Relaxed structures: C8H10N2O6

In C8H10N2O6, every O atom was replaced by S, Se or Te. Each began in the structure of C8H10N2O6, and the atoms and the lattice relaxed within its symmetry.

C8H10N2O6 (P1), relaxed in rVV10:
26
Lattice="4.8544 -0.0628 -0.0903 -0.5215 5.2628 -0.067 -2.1372 -0.658 9.2752" pbc="T T T"
H 3.725 0.95 -0.008
O 2.107 3.734 0.294
C 2.292 2.526 0.387
O 1.715 1.736 1.302
H -0.019 4.58 1.316
H 1.102 2.316 1.917
C -0.444 4.271 2.271
H 3.389 0.474 2.372
N 0.087 3.176 2.841
C 3.35 4.886 2.786
C -0.399 2.779 4.034
N 2.851 4.483 3.965
H 0.051 1.912 4.516
C -1.444 3.471 4.641
H 2.184 -0.064 4.851
O 1.396 0.383 5.382
H 3.005 3.11 5.515
C 1.356 -0.124 6.606
O -0.493 1.427 6.851
O 1.617 4.27 6.936
H -1.303 1.604 7.394
C 0.303 0.478 7.54
H -0.297 -0.361 7.936
H 1.713 2.835 7.927
O 2.121 1.994 8.265
C 1.1 1.113 8.726
